In2AlBSb4 (P-42m)

This crystal was modelled from Ga2AlBAs4 (P-42m; itself made from GaAs by substitution) by replacing As by Sb, then replacing Ga by In.

How was it computed?
Our DFT code relaxed the cell in r2SCAN, with our DFT code's soft PAW datasets, plane waves to 500 eV, Gaussian smearing of 0.1 eV. A copy was also relaxed with PBEsol (our DFT code) and the machine-learned potential PET-MAD-S 1.6.

Computing times, on virtual CPUs of a shared Intel Xeon server
Method | k-points | One run
r2SCAN (our DFT code) | 7×7×7 | 4 min on 1 CPU
PBEsol (our DFT code) | 7×7×7 | 2.7 min on 1 CPU
HSE06 (VASP) | 6×6×6 | not given
PET-MAD-S 1.6 | n/a | under 1 s on 1 CPU
One run is the wall time to compute the 8-atom cell from scratch, at fixed geometry with those k-points, plus any analysis of its bands, orbitals and charges, which differs between methods. HSE06 (VASP) takes its exact exchange from every second k-point along each axis.

The hardness isn't simulated, but is estimated as 0.151 times the shear modulus, by Teter's empirical rule. In tests on known covalent crystals, that was typically within 20% of the measured hardness, and at times 50% off. It leaves out the hardening of real samples by alloying, dopants and other defects. The density of states is a broadened average over interpolated bands, and can be 20% or more from the value at the Fermi level itself.

Where are the atoms?
The crystal is tetragonal, P-42m (No. 111), with a = 6.109 Å, c = 6.197 Å. Its sites are B 1a (0, 0, 0); Al 1d (1/2, 1/2, 0); In 2f (0, 1/2, 1/2); Sb 4n (0.228, 0.228, 0.213).

What does the calculation predict?
Property | r2SCAN | PBEsol | PET-MAD-S 1.6
Formation energy (eV/atom) | 0.038 | 0.157 | 0.034
Volume per atom (Å³) | 28.91 | 28.41 | 28.58
Bulk modulus (GPa) | n/a | 55 | 55
Vickers hardness estimate (GPa) | n/a | 4.1 | 4.4
Density of states within 0.4 eV of E_F (states/eV per atom) | 0.07 | 0.10 | n/a
Shear modulus (GPa) | n/a | 27 | 29
Debye temperature from elasticity (K) | n/a | 240 | 249

It has no band gap in r2SCAN.

What is known of its stability?
At 0 K, r2SCAN finds no imaginary vibration at the zone centre. In r2SCAN it is unstable against its elements.